Relaxed structures: Ta2Se8I

Biaxial strain was applied to Ta2Se8I in the (001) plane. Positive strain is tensile. Indices refer to the conventional cell of the ordered crystal (I422). The atoms and the rest of the lattice relaxed, so that the only stress is the imposed one.

Ta2Se8I (I422), -1.6% biaxial strain in the (001) plane, relaxed in PBE (GPAW):
{"group": "I422", "cell": {"a": 9.612, "c": 12.997}, "sites": [["I", "4e", 0, 0, 0.1536], ["Se", "16k", 0.0468, 0.2866, 0.3701], ["Se", "16k", 0.1199, 0.3124, 0.8799], ["Ta", "4c", 0, 0.5, 0], ["Ta", "4d", 0, 0.5, 0.25]]}

Ta2Se8I (I422), -0.8% biaxial strain in the (001) plane, relaxed in PBE (GPAW):
{"group": "I422", "cell": {"a": 9.69, "c": 12.985}, "sites": [["I", "4e", 0, 0, 0.1539], ["Se", "16k", 0.0459, 0.2881, 0.3699], ["Se", "16k", 0.1191, 0.3137, 0.88], ["Ta", "4c", 0, 0.5, 0], ["Ta", "4d", 0, 0.5, 0.25]]}

Ta2Se8I (I422), +0.8% biaxial strain in the (001) plane, relaxed in PBE (GPAW):
{"group": "I422", "cell": {"a": 9.847, "c": 12.961}, "sites": [["I", "4e", 0, 0, 0.1547], ["Se", "16k", 0.0442, 0.291, 0.3697], ["Se", "16k", 0.1175, 0.3162, 0.8802], ["Ta", "4c", 0, 0.5, 0], ["Ta", "4d", 0, 0.5, 0.25]]}

Ta2Se8I (I422), +1.6% biaxial strain in the (001) plane, relaxed in PBE (GPAW):
{"group": "I422", "cell": {"a": 9.925, "c": 12.955}, "sites": [["I", "4e", 0, 0, 0.1552], ["Se", "16k", 0.0434, 0.2924, 0.3696], ["Se", "16k", 0.1166, 0.3175, 0.8803], ["Ta", "4c", 0, 0.5, 0], ["Ta", "4d", 0, 0.5, 0.25]]}

Ta2Se8I (I422), +1.6% biaxial strain in the (001) plane, other dimensions held, relaxed in PBE (GPAW):
{"group": "I422", "cell": {"a": 9.925, "c": 12.973}, "sites": [["I", "4e", 0, 0, 0.1551], ["Se", "16k", 0.0435, 0.2926, 0.3696], ["Se", "16k", 0.1165, 0.3176, 0.8803], ["Ta", "4c", 0, 0.5, 0], ["Ta", "4d", 0, 0.5, 0.25]]}
